Crystal record: Ti3MoCu2 (P4/mmm)

The starting structure is a calculated one from the Alexandria database (agm003435743).

How was it computed?
Our DFT code relaxed the cell in r2SCAN, with our DFT code's soft PAW datasets, plane waves to 500 eV, Gaussian smearing of 0.1 eV. A copy was also relaxed with PBEsol (our DFT code).

Computing times, on virtual CPUs of a shared AMD EPYC server
Method | k-points | One run
r2SCAN (our DFT code) | 12×12×4 | 31 s on 1 CPU
PBEsol (our DFT code) | 12×12×4 | 34 s on 1 CPU
r2SCAN+rVV10 (our DFT code) | 12×12×4 | 25 s on 1 CPU
HSE06 (our DFT code) | 10×10×3 | 30 s on 4 CPUs
One run is the wall time to compute the 6-atom cell from scratch, at fixed geometry with those k-points, plus any analysis of its bands, orbitals and charges, which differs between methods.

The plasma energy is the unscreened one, from the bands' slopes on the Fermi surface, which was sampled on a fine grid of its own, and not on the k-mesh. It is not the plasmon's energy, which is shifted by transitions between bands. Among metals that have been measured, Drude fits to optical data mostly come within 10% of such values for simple and noble metals. They are up to about 40% lower for transition metals and their compounds, and lower still for strongly correlated ones. The mean over directions is a root mean square. The product ρλ of resistivity and mean free path follows from the Fermi surface alone, which was sampled on a fine grid of its own, and not on the k-mesh. It assumes one mean free path λ for all electrons, and gives neither ρ nor λ by itself. The smaller it is, the less resistivity a thin film's or wire's surfaces add. As a guide to real films it is rough: among metals that have been measured, fits to resistivity against thickness match it for some, and are larger for most, at times tenfold. The mean over directions is a harmonic one, and can be far from the value in any one direction: here the values in the basal plane and along c differ by a factor of up to 1.8.

Where are the atoms?
data_Ti3MoCu2
_symmetry_space_group_name_H-M 'P4/mmm'
_symmetry_Int_Tables_number 123
_cell_length_a 3.163
_cell_length_b 3.163
_cell_length_c 8.881
_cell_angle_alpha 90
_cell_angle_beta 90
_cell_angle_gamma 90
loop_
_atom_site_label
_atom_site_fract_x
_atom_site_fract_y
_atom_site_fract_z
Ti1 0 0 0
Ti2 0 0 0.3354
Cu1 0.5 0.5 0.1585
Mo1 0.5 0.5 0.5

What does the calculation predict?
Property | r2SCAN | PBEsol
Formation energy (eV/atom) | −0.093 | −0.104
Volume per atom (Å³) | 14.81 | 14.47
Drude plasma energy (mean over directions), in eV | 4.29 | 4.18
Resistivity times mean free path, ρλ (mean over directions), in 10⁻¹⁶ Ω m² | 9.14 | 9.08

It has no band gap in r2SCAN, and the states at the Fermi level are mainly Ti d. It has none in HSE06 either.

What is known of its stability?
At 0 K, PBEsol finds an imaginary vibration in a supercell of 192 atoms, which may only come from too few k-points, though PBEsol in the program VASP finds no imaginary vibration at the zone centre.